Relaxed structures: Ba4Se3S5

In Ba4Se3S5, one S atom in 15 (site 4 of 5) was replaced by Cl, As or Sb. All runs used one cell of 36 atoms, in which the atoms and the lattice relaxed.

Ba4Se3S5 (P1), relaxed in r2SCAN:
36
Lattice="4.3224 -4.8727 -8.1293 9.5586 4.8577 -0.0459 5.2409 -4.8521 8.0641" pbc="T T T"
Ba 8.026 -1.735 -6.165
Ba 12.804 0.642 -6.141
Se 5.519 -5.586 -4.268
Se 10.292 -3.097 -4.311
S 8.352 -4.192 -3.919
S 3.564 -1.797 -3.87
S 13.124 -1.8 -3.923
S 8.351 0.668 -3.912
Ba 10.69 -5.484 -2.08
Ba 15.382 -3.158 -2.08
Ba 10.689 -0.623 -2.073
Ba 5.821 -3.155 -2.027
Se 8.163 -6.625 -0.263
Se 8.162 -1.765 -0.257
Se 8.16 3.096 -0.251
S 12.865 -4.122 -0.225
S 3.303 0.742 -0.167
S 12.864 0.739 -0.219
S 11.032 -7.975 0.114
S 6.209 -5.557 0.129
S 15.769 -5.56 0.077
S 11.031 -3.114 0.121
S 6.207 -0.696 0.136
S 11.029 1.746 0.127
Ba 13.266 -1.726 1.906
Ba 8.485 -4.207 1.975
Ba 3.706 -1.723 1.958
Ba 8.484 0.654 1.981
Se 10.758 -5.577 3.803
Se 5.972 -3.085 3.812
Se 15.532 -3.088 3.76
Se 10.756 -0.716 3.809
S 8.803 -1.789 4.2
S 13.59 0.677 4.158
Ba 6.37 -5.472 6.043
Ba 11.061 -3.146 6.043

Cl substituting for S (site 4 of 5) in Ba4Se3S5 (P1), 1 in 15, relaxed in r2SCAN:
36
Lattice="4.3281 -4.8557 -8.142 9.5841 4.8985 -0.0747 5.1941 -4.8248 8.0434" pbc="T T T"
Ba 8.148 -1.708 -6.155
Ba 12.845 0.681 -6.17
Se 5.535 -5.58 -4.261
Se 10.657 -2.903 -4.305
Cl 8.111 -4.218 -4.025
S 12.922 -1.81 -3.988
S 3.571 -1.759 -3.892
S 8.381 0.727 -3.946
Ba 10.712 -5.381 -2.127
Ba 15.324 -3.082 -2.142
Ba 10.675 -0.559 -2.079
Ba 5.726 -3.178 -2.034
Se 8.141 -6.585 -0.333
Se 8.133 -1.78 -0.333
Se 8.19 3.131 -0.304
S 12.854 -4.073 -0.229
S 3.328 0.768 -0.159
S 12.855 0.795 -0.244
S 15.759 -5.486 0.002
S 11.03 -7.88 0.098
S 6.182 -5.544 0.124
S 11.018 -3.065 0.113
S 6.193 -0.706 0.12
S 11.026 1.817 0.09
Ba 8.465 -4.179 1.943
Ba 3.644 -1.721 1.935
Ba 13.261 -1.664 1.88
Ba 8.521 0.66 1.905
Se 15.524 -3.009 3.725
Se 10.751 -5.565 3.769
Se 5.932 -3.014 3.795
Se 10.749 -0.686 3.793
S 13.587 0.764 4.112
S 8.795 -1.763 4.169
Ba 6.328 -5.398 6.027
Ba 11.039 -3.125 6.009

Cl substituting for S (site 4 of 5) in Ba4Se3S5 (P1), 1 in 15, relaxed in LDA:
36
Lattice="4.1114 -4.6635 -7.9753 9.2544 4.8218 -0.0632 4.974 -4.6515 7.9106" pbc="T T T"
Ba 7.809 -1.591 -6.038
Ba 12.363 0.731 -6.045
Se 10.171 -2.739 -4.179
Se 5.331 -5.33 -4.138
Cl 7.769 -4.028 -3.943
S 12.415 -1.66 -3.926
S 8.039 0.775 -3.858
S 3.39 -1.712 -3.803
Ba 14.704 -2.857 -2.071
Ba 10.245 -5.111 -2.049
Ba 5.493 -3.018 -1.968
Ba 10.273 -0.43 -2.029
Se 7.822 -6.37 -0.326
Se 7.867 -1.701 -0.331
Se 7.947 3.053 -0.323
S 12.355 -3.87 -0.211
S 3.233 0.755 -0.164
S 12.397 0.852 -0.232
S 15.09 -5.181 0.055
S 5.926 -0.622 0.145
S 10.57 1.88 0.135
S 10.501 -7.523 0.164
S 5.872 -5.312 0.157
S 10.524 -2.851 0.168
Ba 8.107 -4.022 1.922
Ba 3.504 -1.656 1.887
Ba 12.739 -1.521 1.862
Ba 8.188 0.68 1.881
Se 10.332 -5.314 3.73
Se 5.711 -2.848 3.745
Se 14.95 -2.768 3.679
Se 10.349 -0.584 3.753
S 8.413 -1.694 4.122
S 13.049 0.828 4.066
Ba 6.063 -5.17 5.934
Ba 10.605 -2.948 5.926

As substituting for S (site 4 of 5) in Ba4Se3S5 (P1), 1 in 15, relaxed in r2SCAN:
36
Lattice="4.4236 -4.9056 -8.1989 9.5691 4.7695 -0.0841 5.2605 -4.8546 8.0618" pbc="T T T"
Ba 8.069 -1.8 -6.26
Ba 12.95 0.437 -6.143
Se 10.103 -3.639 -4.496
Se 6.29 -4.99 -4.345
S 13.059 -1.923 -4.108
S 3.562 -1.759 -3.965
S 8.43 0.533 -3.99
As 8.272 -4.374 -3.187
Ba 15.422 -3.096 -2.344
Ba 10.775 -0.879 -2.253
Ba 11.037 -5.76 -2.078
Ba 5.587 -2.987 -1.889
Se 8.239 -6.718 -0.298
S 13.049 -4.196 -0.294
Se 8.144 -1.735 -0.302
Se 8.146 3.069 -0.306
S 12.8 0.608 -0.239
S 3.319 0.711 -0.22
S 15.877 -5.617 -0.059
S 11.14 -8.123 0.043
S 6.307 -5.58 0.01
S 11.157 -3.275 -0.016
S 6.232 -0.621 0.14
S 11.01 1.688 0.075
Ba 13.373 -1.836 1.83
Ba 8.564 -4.239 1.855
Ba 3.79 -1.762 1.897
Ba 8.502 0.691 2.001
Se 10.818 -5.608 3.735
Se 15.632 -3.231 3.666
Se 6.03 -3.131 3.742
Se 10.848 -0.766 3.696
S 8.903 -1.846 4.096
S 13.628 0.602 4.071
Ba 6.361 -5.526 5.988
Ba 11.136 -3.156 5.965

As substituting for S (site 4 of 5) in Ba4Se3S5 (P1), 1 in 15, relaxed in LDA:
36
Lattice="4.2016 -4.7618 -8.0317 9.1599 4.6345 -0.0469 5.0641 -4.7137 7.9347" pbc="T T T"
Ba 7.756 -1.78 -6.097
Ba 12.358 0.442 -6.029
Se 9.791 -3.437 -4.308
Se 5.814 -4.907 -4.211
S 12.489 -1.882 -4.014
S 3.358 -1.697 -3.906
S 8.02 0.479 -3.844
As 7.872 -4.266 -3.129
Ba 14.775 -3.024 -2.224
Ba 10.293 -0.812 -2.132
Ba 10.545 -5.56 -1.998
Ba 5.33 -2.855 -1.852
Se 7.945 -6.549 -0.302
Se 7.795 -1.701 -0.287
Se 7.843 2.939 -0.291
S 12.533 -4.099 -0.233
S 12.271 0.567 -0.171
S 3.222 0.651 -0.195
S 6.02 -5.395 0.006
S 15.176 -5.422 0.002
S 10.646 -7.853 0.125
S 10.66 -3.141 0.054
S 10.49 1.673 0.107
S 5.904 -0.564 0.2
Ba 8.201 -4.129 1.829
Ba 12.831 -1.802 1.845
Ba 3.563 -1.722 1.912
Ba 8.152 0.615 1.968
Se 10.414 -5.401 3.662
Se 15.01 -3.124 3.68
Se 5.802 -2.984 3.677
Se 10.435 -0.73 3.661
S 8.509 -1.85 4.052
S 13.028 0.558 4.072
Ba 6.13 -5.314 5.889
Ba 10.679 -3.064 5.889

Sb substituting for S (site 4 of 5) in Ba4Se3S5 (P1), 1 in 15, relaxed in r2SCAN:
36
Lattice="4.4867 -4.9019 -8.2039 9.6623 4.7855 -0.1181 5.2711 -4.8476 8.0297" pbc="T T T"
Ba 8.177 -1.804 -6.258
Ba 13.079 0.439 -6.157
Se 10.286 -3.609 -4.537
Se 6.285 -4.998 -4.33
S 13.176 -1.913 -4.12
S 3.581 -1.711 -4.008
S 8.524 0.555 -4.024
Sb 8.386 -4.364 -3.026
Ba 15.561 -3.085 -2.407
Ba 10.865 -0.895 -2.293
Ba 11.307 -5.832 -2.129
Ba 5.521 -2.938 -1.88
Se 8.131 -1.683 -0.353
Se 8.299 -6.744 -0.322
S 13.198 -4.181 -0.324
S 12.869 0.639 -0.266
S 3.33 0.745 -0.263
Se 8.224 3.097 -0.346
S 16.009 -5.616 -0.125
S 11.278 -3.309 -0.094
S 11.217 -8.118 0.028
S 6.372 -5.585 -0.036
S 6.235 -0.566 0.144
S 11.09 1.736 0.052
Ba 8.64 -4.223 1.771
Ba 13.503 -1.812 1.768
Ba 3.78 -1.72 1.902
Ba 8.575 0.722 1.962
Se 15.752 -3.227 3.611
Se 10.966 -0.743 3.615
Se 10.878 -5.606 3.679
Se 6.072 -3.132 3.671
S 9.029 -1.844 3.993
S 13.76 0.633 3.997
Ba 6.369 -5.515 5.947
Ba 11.237 -3.144 5.897

Sb substituting for S (site 4 of 5) in Ba4Se3S5 (P1), 1 in 15, relaxed in LDA:
36
Lattice="4.2627 -4.7913 -8.0251 9.1827 4.6134 -0.0757 5.0818 -4.7514 7.9029" pbc="T T T"
Ba 7.859 -1.827 -6.073
Ba 12.395 0.413 -6.059
Se 10.041 -3.391 -4.323
Se 5.71 -5.027 -4.197
S 12.566 -1.929 -4.002
S 8.049 0.447 -3.841
Sb 7.95 -4.265 -3.055
Ba 14.884 -3.134 -2.249
Ba 10.309 -0.865 -2.119
Ba 10.718 -5.683 -2.023
Ba 5.244 -2.848 -1.873
Se 8.032 -6.611 -0.322
Se 7.722 -1.703 -0.343
Se 7.87 2.919 -0.322
S 12.648 -4.173 -0.243
S 12.294 0.514 -0.165
S 3.225 0.645 -0.198
S 6.097 -5.45 -0.055
S 15.269 -5.536 -0.058
S 10.765 -3.23 -0.009
S 10.731 -7.929 0.127
S 10.525 1.647 0.065
S 5.865 -0.545 0.22
Ba 8.265 -4.145 1.747
Ba 12.93 -1.864 1.806
Ba 3.532 -1.728 1.932
Ba 8.209 0.575 1.918
Se 10.469 -5.456 3.584
Se 5.833 -3.024 3.61
Se 10.511 -0.783 3.593
Se 15.082 -3.233 3.662
S 8.434 -6.388 3.935
S 8.578 -1.898 3.973
S 13.085 0.509 4.021
Ba 6.156 -5.344 5.85
Ba 10.721 -3.137 5.831
